Crystal record: Pt2InP (Pmn21)

This crystal was derived from Pt2InAs (Pmn21; itself made from NiSi by substitution) by replacing As by P.

Method
Structure relaxed by PBEsol in the program VASP. Relaxed separately: the machine-learned potential PET-OMAD-S.

Computing times, on virtual CPUs of a shared server
Method | k-points | One run
PBEsol (VASP) | 10×6×6 | 4 min on 1 CPU
r2SCAN (VASP) | 10×6×6 | 4.6 min on 4 CPUs
PET-OMAD-S | n/a | under 1 s on 1 CPU
One run is the wall time to compute the 8-atom cell from scratch, at fixed geometry with those k-points, plus any analysis of its bands, orbitals and charges, which differs between methods.

A machine-learned potential finds that this structure, once disturbed, distorts and gains at least 9 meV per atom. The density of states is a broadened average over interpolated bands, and can be 20% or more from the value at the Fermi level itself. The formation energy's elemental references include orthorhombic P.

Structure
The crystal is orthorhombic (Pmn21). Its primitive cell in POSCAR format:
Pt2InP
1.0
3.4942 0 0
0 6.4587 0
0 0 5.9598
P In Pt
2 2 4
Direct
0 0.9164 0.4234
0.5 0.0836 0.9234
0.5 0.5379 0.5848
0 0.4621 0.0848
0.5 0.2097 0.3005
0 0.208 0.6914
0.5 0.792 0.1914
0 0.7903 0.8005

Stability
At 0 K, PET-OMAD-S finds it unstable against strain.

Properties
Property | Method and value
Formation energy (eV/atom) | PBEsol gives −0.462, PET-OMAD-S gives −0.473
Volume per atom (Å³) | PBEsol gives 16.81, PET-OMAD-S gives 16.80
Density of states at E_F (states/eV per atom) | PBEsol gives 0.31

It has no band gap in PBEsol.